Relaxed structures: InNaO

Biaxial strain was applied to InNaO in the (001) plane. Positive strain is tensile. Indices refer to the conventional cell of the ordered crystal (P4/mmm). The atoms and the rest of the lattice relaxed, so that the only stress is the imposed one.

InNaO (P4/mmm), -2.4% biaxial strain in the (001) plane, relaxed in PBEsol (GPAW):
{"group": "P4/mmm", "cell": {"a": 3.267, "c": 4.453}, "sites": [["In", "1a", 0, 0, 0], ["Na", "1d", 0.5, 0.5, 0.5], ["O", "1b", 0, 0, 0.5]]}

InNaO (P4/mmm), -1.2% biaxial strain in the (001) plane, relaxed in PBEsol (GPAW):
{"group": "P4/mmm", "cell": {"a": 3.307, "c": 4.442}, "sites": [["In", "1a", 0, 0, 0], ["Na", "1d", 0.5, 0.5, 0.5], ["O", "1b", 0, 0, 0.5]]}

InNaO (P4/mmm), +1.2% biaxial strain in the (001) plane, relaxed in PBEsol (GPAW):
{"group": "P4/mmm", "cell": {"a": 3.387, "c": 4.421}, "sites": [["In", "1a", 0, 0, 0], ["Na", "1d", 0.5, 0.5, 0.5], ["O", "1b", 0, 0, 0.5]]}

InNaO (P4/mmm), +2.4% biaxial strain in the (001) plane, relaxed in PBEsol (GPAW):
{"group": "P4/mmm", "cell": {"a": 3.428, "c": 4.411}, "sites": [["In", "1a", 0, 0, 0], ["Na", "1d", 0.5, 0.5, 0.5], ["O", "1b", 0, 0, 0.5]]}

InNaO (P4/mmm), +2.4% biaxial strain in the (001) plane, other dimensions held, relaxed in PBEsol (GPAW):
{"group": "P4/mmm", "cell": {"a": 3.428, "c": 4.432}, "sites": [["In", "1a", 0, 0, 0], ["Na", "1d", 0.5, 0.5, 0.5], ["O", "1b", 0, 0, 0.5]]}
